Relaxed structures: GeSe2

In GeSe2, one Ge atom in 10 was replaced by Co, Zn or Sn. All runs used one cell of 30 atoms, in which the atoms and the lattice relaxed.

Co substituting for Ge in GeSe2 (I-42d), 1 in 10, spin-polarized, relaxed in r2SCAN:
{"group": "I-4", "cell": {"a": 13.257, "c": 9.467}, "sites": [["Co", "2a", 0, 0, 0], ["Ge", "2c", 0, 0.5, 0.25], ["Ge", "8g", 0.0985, 0.7019, 0.4995], ["Ge", "8g", 0.1004, 0.2003, 0.7561], ["Se", "8g", 0.0463, 0.3508, 0.3725], ["Se", "8g", 0.0468, 0.8462, 0.6284], ["Se", "8g", 0.0552, 0.3505, 0.8763], ["Se", "8g", 0.0552, 0.8574, 0.1093], ["Se", "8g", 0.2448, 0.753, 0.375]]}

Co substituting for Ge in GeSe2 (I-42d), 1 in 10, spin-polarized, relaxed in PBEsol:
{"group": "I-4", "cell": {"a": 12.716, "c": 9.626}, "sites": [["Co", "2b", 0, 0, 0.5], ["Ge", "2d", 0, 0.5, 0.75], ["Ge", "8g", 0.0984, 0.2973, 0], ["Ge", "8g", 0.101, 0.8002, 0.2576], ["Se", "8g", 0.0478, 0.6453, 0.3768], ["Se", "8g", 0.0503, 0.1459, 0.1299], ["Se", "8g", 0.0521, 0.1496, 0.6041], ["Se", "8g", 0.0531, 0.6544, 0.8707], ["Se", "8g", 0.2473, 0.2497, 0.3759]]}

Co substituting for Ge in GeSe2 (I-42d), 1 in 10, spin-polarized, relaxed in r2SCAN+rVV10:
{"group": "I-4", "cell": {"a": 12.827, "c": 9.623}, "sites": [["Co", "2a", 0, 0, 0], ["Ge", "2c", 0, 0.5, 0.25], ["Ge", "8g", 0.0987, 0.7023, 0.4998], ["Ge", "8g", 0.1007, 0.1999, 0.7562], ["Se", "8g", 0.0493, 0.8515, 0.6289], ["Se", "8g", 0.0503, 0.3528, 0.8767], ["Se", "8g", 0.0508, 0.3476, 0.3718], ["Se", "8g", 0.0521, 0.8521, 0.1102], ["Se", "8g", 0.2492, 0.2502, 0.6244]]}

Zn substituting for Ge in GeSe2 (I-42d), 1 in 10, spin-polarized, relaxed in r2SCAN:
{"group": "I-4", "cell": {"a": 12.936, "c": 9.828}, "sites": [["Ge", "2c", 0, 0.5, 0.25], ["Ge", "8g", 0.1014, 0.7, 0.5019], ["Ge", "8g", 0.1036, 0.1994, 0.7485], ["Se", "8g", 0.0473, 0.3508, 0.3759], ["Se", "8g", 0.0477, 0.8483, 0.6255], ["Se", "8g", 0.0519, 0.349, 0.8723], ["Se", "8g", 0.0547, 0.8472, 0.1262], ["Se", "8g", 0.2475, 0.7503, 0.882], ["Zn", "2a", 0, 0, 0]]}

Zn substituting for Ge in GeSe2 (I-42d), 1 in 10, spin-polarized, relaxed in PBEsol (doubtful):
{"group": "I-4", "cell": {"a": 12.332, "c": 10.022}, "sites": [["Ge", "2d", 0, 0.5, 0.75], ["Ge", "8g", 0.1006, 0.2993, 0.0019], ["Ge", "8g", 0.1042, 0.8016, 0.2508], ["Se", "8g", 0.044, 0.6461, 0.3723], ["Se", "8g", 0.0495, 0.1617, 0.6242], ["Se", "8g", 0.0516, 0.1427, 0.1272], ["Se", "8g", 0.0577, 0.6527, 0.8775], ["Se", "8g", 0.2394, 0.2462, 0.382], ["Zn", "2b", 0, 0, 0.5]]}

Zn substituting for Ge in GeSe2 (I-42d), 1 in 10, spin-polarized, relaxed in r2SCAN+rVV10:
{"group": "I-4", "cell": {"a": 12.548, "c": 9.95}, "sites": [["Ge", "2a", 0, 0, 0], ["Ge", "8g", 0.1012, 0.2001, 0.2518], ["Ge", "8g", 0.1039, 0.6986, 0.4995], ["Se", "8g", 0.0472, 0.851, 0.6228], ["Se", "8g", 0.0501, 0.3531, 0.376], ["Se", "8g", 0.051, 0.3424, 0.8768], ["Se", "8g", 0.0529, 0.849, 0.127], ["Se", "8g", 0.2432, 0.2527, 0.6312], ["Zn", "2d", 0, 0.5, 0.75]]}

Sn substituting for Ge in GeSe2 (I-42d), 1 in 10, relaxed in r2SCAN:
{"group": "I-4", "cell": {"a": 13.364, "c": 9.627}, "sites": [["Ge", "2c", 0, 0.5, 0.25], ["Ge", "8g", 0.1003, 0.699, 0.5018], ["Ge", "8g", 0.1038, 0.2021, 0.7444], ["Se", "8g", 0.0433, 0.354, 0.3764], ["Se", "8g", 0.0445, 0.8431, 0.6236], ["Se", "8g", 0.0561, 0.8465, 0.136], ["Se", "8g", 0.0563, 0.3467, 0.8715], ["Se", "8g", 0.2469, 0.7511, 0.383], ["Sn", "2a", 0, 0, 0]]}

Sn substituting for Ge in GeSe2 (I-42d), 1 in 10, relaxed in PBEsol:
{"group": "I-4", "cell": {"a": 12.966, "c": 9.712}, "sites": [["Ge", "2a", 0, 0, 0], ["Ge", "8g", 0.1003, 0.1988, 0.2518], ["Ge", "8g", 0.1039, 0.7019, 0.4946], ["Se", "8g", 0.0474, 0.3488, 0.3736], ["Se", "8g", 0.0494, 0.8515, 0.1271], ["Se", "8g", 0.0502, 0.8489, 0.6219], ["Se", "8g", 0.0526, 0.3405, 0.8866], ["Se", "8g", 0.2474, 0.2518, 0.6327], ["Sn", "2d", 0, 0.5, 0.75]]}

Sn substituting for Ge in GeSe2 (I-42d), 1 in 10, relaxed in r2SCAN+rVV10:
{"group": "I-4", "cell": {"a": 12.968, "c": 9.755}, "sites": [["Ge", "2c", 0, 0.5, 0.25], ["Ge", "8g", 0.1003, 0.6985, 0.5016], ["Ge", "8g", 0.1039, 0.2019, 0.7447], ["Se", "8g", 0.0469, 0.8474, 0.6235], ["Se", "8g", 0.0486, 0.3524, 0.3774], ["Se", "8g", 0.0512, 0.3482, 0.8723], ["Se", "8g", 0.0531, 0.8418, 0.1367], ["Se", "8g", 0.2483, 0.2487, 0.1182], ["Sn", "2a", 0, 0, 0]]}
